Relaxed structures: Ni3Al

In Ni3Al, one Al atom in 8 was replaced by Li or Sb. All runs used one cell of 32 atoms, in which the atoms and the lattice relaxed.

Li substituting for Al in Ni3Al (Pm-3m), 1 in 8, spin-polarized, relaxed in PBEsol:
{"group": "Pm-3m", "cell": {"a": 7.028}, "sites": [["Al", "1b", 0.5, 0.5, 0.5], ["Al", "3c", 0, 0.5, 0.5], ["Al", "3d", 0, 0, 0.5], ["Li", "1a", 0, 0, 0], ["Ni", "12i", 0, 0.2498, 0.2498], ["Ni", "12j", 0.2497, 0.2497, 0.5]]}

Li substituting for Al in Ni3Al (Pm-3m), 1 in 8, spin-polarized, relaxed in r2SCAN:
{"group": "Pm-3m", "cell": {"a": 7.044}, "sites": [["Al", "1b", 0.5, 0.5, 0.5], ["Al", "3c", 0, 0.5, 0.5], ["Al", "3d", 0, 0, 0.5], ["Li", "1a", 0, 0, 0], ["Ni", "12i", 0, 0.25, 0.25], ["Ni", "12j", 0.2498, 0.2498, 0.5]]}

Li substituting for Al in Ni3Al (Pm-3m), 1 in 8, spin-polarized, relaxed in HSE06 (doubtful):
{"group": "Pm-3m", "cell": {"a": 7.072}, "sites": [["Al", "1b", 0.5, 0.5, 0.5], ["Al", "3c", 0, 0.5, 0.5], ["Al", "3d", 0, 0, 0.5], ["Li", "1a", 0, 0, 0], ["Ni", "12i", 0, 0.2506, 0.2506], ["Ni", "12j", 0.25, 0.25, 0.5]]}

Li substituting for Al in Ni3Al (Pm-3m), 1 in 8, spin-polarized, relaxed in HSEsol (doubtful):
{"group": "Pm-3m", "cell": {"a": 7.0}, "sites": [["Al", "1b", 0.5, 0.5, 0.5], ["Al", "3c", 0, 0.5, 0.5], ["Al", "3d", 0, 0, 0.5], ["Li", "1a", 0, 0, 0], ["Ni", "12i", 0, 0.2503, 0.2503], ["Ni", "12j", 0.25, 0.25, 0.5]]}

Sb substituting for Al in Ni3Al (Pm-3m), 1 in 8, spin-polarized, relaxed in PBEsol:
{"group": "Pm-3m", "cell": {"a": 7.08}, "sites": [["Al", "1b", 0.5, 0.5, 0.5], ["Al", "3c", 0, 0.5, 0.5], ["Al", "3d", 0, 0, 0.5], ["Ni", "12i", 0, 0.2548, 0.2548], ["Ni", "12j", 0.251, 0.251, 0.5], ["Sb", "1a", 0, 0, 0]]}

Sb substituting for Al in Ni3Al (Pm-3m), 1 in 8, spin-polarized, relaxed in r2SCAN (doubtful):
{"group": "Pm-3m", "cell": {"a": 7.095}, "sites": [["Al", "1b", 0.5, 0.5, 0.5], ["Al", "3c", 0, 0.5, 0.5], ["Al", "3d", 0, 0, 0.5], ["Ni", "12i", 0, 0.2551, 0.2551], ["Ni", "12j", 0.2512, 0.2512, 0.5], ["Sb", "1a", 0, 0, 0]]}

Sb substituting for Al in Ni3Al (Pm-3m), 1 in 8, spin-polarized, relaxed in HSE06 (doubtful):
{"group": "Pm-3m", "cell": {"a": 7.137}, "sites": [["Al", "1b", 0.5, 0.5, 0.5], ["Al", "3c", 0, 0.5, 0.5], ["Al", "3d", 0, 0, 0.5], ["Ni", "12i", 0, 0.2549, 0.2549], ["Ni", "12j", 0.2504, 0.2504, 0.5], ["Sb", "1a", 0, 0, 0]]}

Sb substituting for Al in Ni3Al (Pm-3m), 1 in 8, spin-polarized, relaxed in HSEsol (doubtful):
{"group": "Pm-3m", "cell": {"a": 7.065}, "sites": [["Al", "1b", 0.5, 0.5, 0.5], ["Al", "3c", 0, 0.5, 0.5], ["Al", "3d", 0, 0, 0.5], ["Ni", "12i", 0, 0.2548, 0.2548], ["Ni", "12j", 0.2505, 0.2505, 0.5], ["Sb", "1a", 0, 0, 0]]}
